Ta5MoSi8 (Amm2)

Ta5MoSi8 was modelled from Mo3Si4 (I4/mmm) by replacing 83.3% of the Mo by Ta in an ordered pattern.

Method
We optimised the atoms and lattice with plane-wave r2SCAN in VASP, keeping the symmetry. For comparison we relaxed it with PBEsol (VASP) and the machine-learned potential MACE-MPA-0.

Computing times, on virtual CPUs of a shared AMD EPYC server
Method | k-points | One run
r2SCAN (VASP) | 7×7×7 | not given
r2SCAN (GPAW) | 7×7×7 | 15 min on 8 CPUs
PBEsol (VASP) | 7×7×7 | not given
rMS-RPBEl (VASP) | 7×7×7 | not given
MACE-MPA-0 | n/a | under 1 s on 1 CPU
One run is the wall time to compute the 14-atom cell from scratch, at fixed geometry with those k-points, plus any analysis of its bands, orbitals and charges, which differs between methods.

The density of states is a broadened average over interpolated bands, and can be 20% or more from the value at the Fermi level itself.

Structure
data_Ta5MoSi8
_symmetry_space_group_name_H-M 'Amm2'
_symmetry_Int_Tables_number 38
_cell_length_a 4.647
_cell_length_b 4.647
_cell_length_c 19.297
_cell_angle_alpha 90
_cell_angle_beta 90
_cell_angle_gamma 90
loop_
_atom_site_label
_atom_site_fract_x
_atom_site_fract_y
_atom_site_fract_z
Si1 0 0 0.8587
Si2 0.5 0 0.3594
Si3 0.5 0 0.6422
Si4 0 0 0.1423
Si5 0 0 0.5712
Si6 0.5 0 0.0716
Si7 0.5 0 0.9293
Si8 0 0 0.4293
Ta1 0 0 0.0004
Ta2 0.5 0 0.5007
Ta3 0 0 0.7087
Mo1 0.5 0 0.2072
Ta4 0.5 0 0.7894
Ta5 0 0 0.2894

Properties
Property | Method and value
Formation energy (eV/atom) | r2SCAN gives −0.333, PBEsol gives −0.449, MACE-MPA-0 gives −0.353
Volume per atom (Å³) | r2SCAN gives 14.88, PBEsol gives 14.73, MACE-MPA-0 gives 14.94
Bulk modulus (GPa) | MACE-MPA-0 gives 202
Density of states within 0.4 eV of E_F (states/eV per atom) | r2SCAN gives 0.40, PBEsol gives 0.43

It has no band gap in r2SCAN, and the states at the Fermi level are mainly Ta d.

Stability
At 0 K, MACE-MPA-0 finds no imaginary vibration in a supercell of 56 atoms. Its r2SCAN energy of mixing from Mo3Si4 and Ta3Si4 in the I4/mmm structure is +3 meV/atom.